Magnetic moments of BaCo2As4 (Fddd)

The starting structure is that of SrNi2P4 (Fddd), with Ni replaced by Co, P replaced by As, and Sr replaced by Ba.

Method
VASP relaxed the atoms and the lattice in PBE, with PBE PAW potentials (Co, As, Ba_sv_GW), a 520 eV cutoff, Gaussian smearing of 0.1 eV and 5×5×5 k-points along the computed cell's own vectors. The spins are collinear and spin–orbit coupling is left out, so no moment has an orbital part. An atom's moment is the part within a sphere round it, so the atoms' moments needn't add up to the cell's. In a test, a search of spin orders like the one below ended with antiparallel spins for three in four known antiferromagnets, and with parallel ones for seven in eight ferromagnets.

Computing times, on virtual CPUs of a shared Intel Xeon server
Method | k-points | Work | Runs | Total CPU time
PBE (VASP) | 5×5×5 | 1 cell of 14 atoms, relaxed | 7 | 3.3 h
A total includes any relaxation, mostly from another method's geometry, and further runs for band edges, spin states, other properties or references, whose cells and meshes can differ.

The PBE formation energy is against the pure elements, each relaxed by the same method, and has no fitted corrections. In a test on known compounds, such values lay typically 0.05 eV per atom from measured enthalpies, and over 0.18 in one case of ten. It doesn't show whether the crystal is stable against other compounds.

Structure
The crystal is orthorhombic, Fddd (No. 70, origin choice 1), with a = 5.748 Å, b = 9.943 Å, c = 20.924 Å. These and the sites are of the conventional cell, and the computed one has 14 atoms.

Element | Site | Position | Spin moment in PBE (μB)
Co | 16g | 0, 0, 0.3766 | 0.50
As | 32h | 0.0505, 0.3131, 0.0618 | 0.00
Ba | 8a | 0, 0, 0 | 0.00

Results
Property | Method and value
Net spin moment of the 14-atom cell | PBE gives 2.04 μB
Formation energy | PBE gives −0.443 eV/atom
Volume | PBE gives 21.35 Å³ per atom

In PBE the state given has parallel spins, and no gap or one of under 0.1 eV. Its spins started with sizes of 2.5 μB on Co. The crystal was first relaxed from a start with parallel spins, and two other patterns of signs were then tried at that geometry. The first state is the one given. The nearest other had antiparallel spins that cancel, and lay 8 meV per atom of Co above it. So small a difference leaves the true order open. The relaxation kept the symmetry of the atoms and their starting spins. Any distortions of under 0.02 Å were then averaged out.